Relaxed structures: W3MoSe4Te4

The amount of Br in W3MoSe4Te4 was varied, by putting it in place of one Te atom (site 3 of 4) in cells of 24 and 12 atoms. In each cell the atoms and the lattice relaxed.

W3MoSe4Te4 (Pm), relaxed in r2SCAN+D3(BJ) (VASP):
{"group": "Pm", "cell": {"a": 6.103, "b": 3.385, "c": 13.972, "beta": 90.36}, "sites": [["Mo", "1b", 0.9897, 0.5, 0.5162], ["Se", "1a", 0.6118, 0, 0.103], ["Se", "1a", 0.8895, 0, 0.6418], ["Se", "1b", 0.7272, 0.5, 0.3739], ["Se", "1b", 0.7663, 0.5, 0.9113], ["Te", "1a", 0.2394, 0, 0.3988], ["Te", "1a", 0.2698, 0, 0.8594], ["Te", "1b", 0.1077, 0.5, 0.1551], ["Te", "1b", 0.3865, 0.5, 0.6169], ["W", "1a", 0.6342, 0, 0.4999], ["W", "1a", 0.9972, 0, 0.0118], ["W", "1b", 0.3809, 0.5, 0.0024]]}

W3MoSe4Te4 (Pm), relaxed in rev-vdW-DF2 (VASP):
{"group": "Pm", "cell": {"a": 6.118, "b": 3.382, "c": 13.978, "beta": 90.42}, "sites": [["Mo", "1b", 0.9884, 0.5, 0.5164], ["Se", "1a", 0.6146, 0, 0.1041], ["Se", "1a", 0.8873, 0, 0.6434], ["Se", "1b", 0.7271, 0.5, 0.3722], ["Se", "1b", 0.7663, 0.5, 0.9102], ["Te", "1a", 0.2377, 0, 0.3981], ["Te", "1a", 0.2701, 0, 0.8577], ["Te", "1b", 0.1101, 0.5, 0.1568], ["Te", "1b", 0.3847, 0.5, 0.6176], ["W", "1a", 0.633, 0, 0.4996], ["W", "1a", 0.9989, 0, 0.0121], ["W", "1b", 0.3818, 0.5, 0.0023]]}

W3MoSe4Te4 (Pm), relaxed in LDA (GPAW):
{"group": "Pm", "cell": {"a": 6.046, "b": 3.307, "c": 13.644, "beta": 90.3}, "sites": [["Mo", "1b", 0.9928, 0.5, 0.5162], ["Se", "1a", 0.6127, 0, 0.1047], ["Se", "1a", 0.8894, 0, 0.6446], ["Se", "1b", 0.7317, 0.5, 0.3714], ["Se", "1b", 0.7621, 0.5, 0.9093], ["Te", "1a", 0.2427, 0, 0.397], ["Te", "1a", 0.2655, 0, 0.8565], ["Te", "1b", 0.1082, 0.5, 0.1579], ["Te", "1b", 0.3854, 0.5, 0.6188], ["W", "1a", 0.6352, 0, 0.5001], ["W", "1a", 0.9941, 0, 0.0118], ["W", "1b", 0.3802, 0.5, 0.0023]]}

W3MoSe4Te4 (Pm), relaxed in optB88-vdW (CP2K):
{"group": "Pm", "cell": {"a": 6.161, "b": 3.452, "c": 14.298, "beta": 90.2}, "sites": [["Mo", "1b", 0.9926, 0.5, 0.516], ["Se", "1a", 0.6062, 0, 0.1017], ["Se", "1a", 0.8926, 0, 0.6408], ["Se", "1b", 0.7296, 0.5, 0.3749], ["Se", "1b", 0.7651, 0.5, 0.913], ["Te", "1a", 0.2418, 0, 0.3985], ["Te", "1a", 0.2688, 0, 0.8602], ["Te", "1b", 0.102, 0.5, 0.1546], ["Te", "1b", 0.3915, 0.5, 0.6166], ["W", "1a", 0.6385, 0, 0.4998], ["W", "1a", 0.995, 0, 0.0123], ["W", "1b", 0.3763, 0.5, 0.0023]]}

Br substituting for Te (site 3 of 4) in W3MoSe4Te4 (Pm), 12.5% Br, relaxed in r2SCAN+D3(BJ) (VASP):
24
Lattice="0 -6.7935 0 6.0727 -3.3967 -0.006 -0.0133 3.3967 13.858" pbc="T T T"
W 2.31 -5.095 0.065
W 2.302 -1.698 0.075
W 6.043 -6.746 0.188
W 6.043 -3.444 0.188
Se 3.68 -6.78 1.496
Se 3.68 -3.41 1.496
Br 0.608 -5.095 2.013
Te 0.633 -1.698 2.214
Se 4.423 -5.095 5.14
Se 4.435 -1.698 5.139
Te 1.46 -3.407 5.486
Te 1.46 0.01 5.486
W 3.857 -6.792 6.899
W 3.857 -3.398 6.899
Mo 6.02 -5.095 7.117
Mo 6.014 -1.698 7.13
Te 2.353 -5.095 8.537
Te 2.35 -1.698 8.532
Se 5.402 -6.789 8.879
Se 5.402 -3.401 8.879
Te 1.622 -3.4 11.933
Te 1.622 0.003 11.933
Se 4.652 -1.698 12.616
Se 4.654 -5.095 12.667

Br substituting for Te (site 3 of 4) in W3MoSe4Te4 (Pm), 12.5% Br, relaxed in rev-vdW-DF2 (VASP):
24
Lattice="0 -6.7786 0 6.0915 -3.3893 -0.0096 -0.0214 3.3893 13.8784" pbc="T T T"
W 2.328 -5.084 0.062
W 2.32 -1.695 0.072
W 6.066 -6.721 0.186
W 6.066 -3.447 0.186
Se 3.708 -6.765 1.51
Se 3.708 -3.403 1.51
Br 0.624 -5.084 2.017
Te 0.659 -1.695 2.242
Se 4.434 -5.084 5.122
Se 4.445 -1.695 5.126
Te 1.452 -3.402 5.487
Te 1.452 0.013 5.487
W 3.857 -6.774 6.907
W 3.857 -3.394 6.907
Mo 6.029 -5.084 7.126
Mo 6.02 -1.695 7.143
Te 2.343 -5.084 8.562
Te 2.34 -1.695 8.553
Se 5.4 -6.773 8.912
Se 5.4 -3.395 8.912
Te 1.616 -3.393 11.928
Te 1.616 0.004 11.928
Se 4.655 -1.695 12.61
Se 4.664 -5.084 12.669

Br substituting for Te (site 3 of 4) in W3MoSe4Te4 (Pm), 12.5% Br, relaxed in optB88-vdW (CP2K):
24
Lattice="0 -6.922 0 6.1311 -3.461 -0.0097 -0.0216 3.461 14.1635" pbc="T T T"
W 2.309 -5.191 0.069
W 2.303 -1.73 0.079
W 6.09 -6.863 0.199
W 6.09 -3.52 0.199
Se 3.692 -6.906 1.514
Se 3.692 -3.477 1.514
Br 0.592 -5.191 2.045
Te 0.619 -1.73 2.266
Se 4.465 -5.191 5.257
Se 4.475 -1.73 5.257
Te 1.474 -3.471 5.596
Te 1.474 0.01 5.596
W 3.909 -6.919 7.043
W 3.909 -3.464 7.043
Mo 6.086 -5.191 7.264
Mo 6.079 -1.73 7.276
Te 2.399 -5.191 8.718
Te 2.397 -1.73 8.713
Se 5.469 -6.918 9.056
Se 5.469 -3.465 9.056
Te 1.626 -3.465 12.209
Te 1.626 0.004 12.209
Se 4.68 -1.73 12.911
Se 4.69 -5.191 12.977

Br substituting for Te (site 3 of 4) in W3MoSe4Te4 (Pm), 25% Br, relaxed in r2SCAN+D3(BJ) (VASP):
12
Lattice="0 -3.3892 0 -6.0515 0 -0.011 -0.0243 0 -13.7331" pbc="T T T"
W -3.813 -1.695 -13.627
W -0.102 0 -13.519
Se -2.441 0 -12.198
Br -5.47 -1.695 -11.648
Se -1.607 -1.695 -8.681
Te -4.571 0 -8.353
W -2.187 0 -6.923
Mo -0.033 -1.695 -6.692
Te -3.69 -1.695 -5.285
Se -0.652 0 -4.936
Te -4.442 0 -1.885
Se -1.418 -1.695 -1.195

Br substituting for Te (site 3 of 4) in W3MoSe4Te4 (Pm), 25% Br, relaxed in rev-vdW-DF2 (VASP):
12
Lattice="0 -3.3718 0 -6.0747 0 -0.0164 -0.0367 0 -13.7811" pbc="T T T"
W -3.834 -1.686 -13.681
W -0.121 0 -13.562
Se -2.45 0 -12.225
Br -5.481 -1.686 -11.684
Se -1.607 -1.686 -8.73
Te -4.589 0 -8.395
W -2.201 0 -6.948
Mo -0.038 -1.686 -6.712
Te -3.721 -1.686 -5.295
Se -0.67 0 -4.933
Te -4.48 0 -1.917
Se -1.434 -1.686 -1.221

Br substituting for Te (site 3 of 4) in W3MoSe4Te4 (Pm), 25% Br, relaxed in LDA (GPAW):
12
Lattice="0 -3.2944 0 -6.0074 0 -0.0138 -0.031 0 -13.4955" pbc="T T T"
W -3.781 -1.647 -13.386
W -0.132 0 -13.273
Se -2.416 0 -11.956
Br -5.414 -1.647 -11.435
Se -1.573 -1.647 -8.563
Te -4.516 0 -8.24
W -2.171 0 -6.805
Mo -0.018 -1.647 -6.585
Te -3.682 -1.647 -5.174
Se -0.652 0 -4.829
Te -4.456 0 -1.877
Se -1.439 -1.647 -1.192

Br substituting for Te (site 3 of 4) in W3MoSe4Te4 (Pm), 25% Br, relaxed in optB88-vdW (CP2K):
12
Lattice="0 -3.4498 0 -6.1104 0 -0.0013 -0.002 0 -14.0078" pbc="T T T"
W -3.841 -1.725 -13.878
W -0.087 0 -13.77
Se -2.451 0 -12.434
Br -5.504 -1.725 -11.867
Se -1.619 -1.725 -8.859
Te -4.609 0 -8.535
W -2.186 0 -7.073
Mo -0.019 -1.725 -6.842
Te -3.695 -1.725 -5.396
Se -0.635 0 -5.053
Te -4.486 0 -1.895
Se -1.435 -1.725 -1.188
